Relaxed structures: Ba2Ta2O7

Biaxial strain was applied to Ba2Ta2O7 in the (010) plane. Positive strain is tensile. Indices refer to the conventional cell of the ordered crystal (Imma). The atoms and the rest of the lattice relaxed, so that the only stress is the imposed one.

Ba2Ta2O7 (Imma), relaxed in r2SCAN (VASP):
{"group": "Imma", "cell": {"a": 7.653, "b": 10.707, "c": 7.978}, "sites": [["Ba", "4a", 0, 0, 0], ["Ba", "4c", 0.25, 0.25, 0.25], ["O", "4e", 0, 0.25, 0.8358], ["O", "8h", 0, 0.0906, 0.2897], ["O", "16j", 0.1896, 0.1187, 0.5818], ["Ta", "4b", 0, 0, 0.5], ["Ta", "4d", 0.25, 0.25, 0.75]]}

Ba2Ta2O7 (Imma), +0.75% biaxial strain in the (010) plane, relaxed in r2SCAN (VASP):
{"group": "Imma", "cell": {"a": 7.71, "b": 10.633, "c": 8.042}, "sites": [["Ba", "4a", 0, 0, 0], ["Ba", "4c", 0.25, 0.25, 0.25], ["O", "4e", 0, 0.25, 0.8339], ["O", "8h", 0, 0.0907, 0.2905], ["O", "16j", 0.1897, 0.1184, 0.5822], ["Ta", "4b", 0, 0, 0.5], ["Ta", "4d", 0.25, 0.25, 0.75]]}

Ba2Ta2O7 (Imma), +0.75% biaxial strain in the (010) plane, relaxed in PBE (VASP):
{"group": "Imma", "cell": {"a": 7.754, "b": 10.713, "c": 8.084}, "sites": [["Ba", "4a", 0, 0, 0], ["Ba", "4c", 0.25, 0.25, 0.25], ["O", "4e", 0, 0.25, 0.8331], ["O", "8h", 0, 0.091, 0.2899], ["O", "16j", 0.1897, 0.1183, 0.5822], ["Ta", "4b", 0, 0, 0.5], ["Ta", "4d", 0.25, 0.25, 0.75]]}

Ba2Ta2O7 (Imma), +1.5% biaxial strain in the (010) plane, relaxed in r2SCAN (VASP):
{"group": "Imma", "cell": {"a": 7.767, "b": 10.562, "c": 8.102}, "sites": [["Ba", "4a", 0, 0, 0], ["Ba", "4c", 0.25, 0.25, 0.25], ["O", "4e", 0, 0.25, 0.8323], ["O", "8h", 0, 0.0908, 0.2913], ["O", "16j", 0.1896, 0.1181, 0.5826], ["Ta", "4b", 0, 0, 0.5], ["Ta", "4d", 0.25, 0.25, 0.75]]}

Ba2Ta2O7 (Imma), +1.5% biaxial strain in the (010) plane, relaxed in PBE (VASP):
{"group": "Imma", "cell": {"a": 7.811, "b": 10.643, "c": 8.145}, "sites": [["Ba", "4a", 0, 0, 0], ["Ba", "4c", 0.25, 0.25, 0.25], ["O", "4e", 0, 0.25, 0.8316], ["O", "8h", 0, 0.0911, 0.2907], ["O", "16j", 0.1896, 0.118, 0.5826], ["Ta", "4b", 0, 0, 0.5], ["Ta", "4d", 0.25, 0.25, 0.75]]}

Ba2Ta2O7 (Imma), +2.25% biaxial strain in the (010) plane, relaxed in r2SCAN (VASP):
{"group": "Imma", "cell": {"a": 7.825, "b": 10.491, "c": 8.161}, "sites": [["Ba", "4a", 0, 0, 0], ["Ba", "4c", 0.25, 0.25, 0.25], ["O", "4e", 0, 0.25, 0.831], ["O", "8h", 0, 0.091, 0.2921], ["O", "16j", 0.1896, 0.1178, 0.5831], ["Ta", "4b", 0, 0, 0.5], ["Ta", "4d", 0.25, 0.25, 0.75]]}

Ba2Ta2O7 (Imma), +2.25% biaxial strain in the (010) plane, relaxed in PBE (VASP):
{"group": "Imma", "cell": {"a": 7.869, "b": 10.575, "c": 8.205}, "sites": [["Ba", "4a", 0, 0, 0], ["Ba", "4c", 0.25, 0.25, 0.25], ["O", "4e", 0, 0.25, 0.8304], ["O", "8h", 0, 0.0913, 0.2915], ["O", "16j", 0.1895, 0.1178, 0.5832], ["Ta", "4b", 0, 0, 0.5], ["Ta", "4d", 0.25, 0.25, 0.75]]}

Ba2Ta2O7 (Imma), +2.25% biaxial strain in the (010) plane, other dimensions held, relaxed in r2SCAN (VASP):
{"group": "Imma", "cell": {"a": 7.825, "b": 10.707, "c": 8.161}, "sites": [["Ba", "4a", 0, 0, 0], ["Ba", "4c", 0.25, 0.25, 0.25], ["O", "4e", 0, 0.25, 0.8313], ["O", "8h", 0, 0.0905, 0.2926], ["O", "16j", 0.1884, 0.1184, 0.5839], ["Ta", "4b", 0, 0, 0.5], ["Ta", "4d", 0.25, 0.25, 0.75]]}

Ba2Ta2O7 (Imma), +2.25% biaxial strain in the (010) plane, other dimensions held, relaxed in PBE (VASP):
{"group": "Imma", "cell": {"a": 7.869, "b": 10.783, "c": 8.205}, "sites": [["Ba", "4a", 0, 0, 0], ["Ba", "4c", 0.25, 0.25, 0.25], ["O", "4e", 0, 0.25, 0.8306], ["O", "8h", 0, 0.0908, 0.292], ["O", "16j", 0.1884, 0.1183, 0.5839], ["Ta", "4b", 0, 0, 0.5], ["Ta", "4d", 0.25, 0.25, 0.75]]}
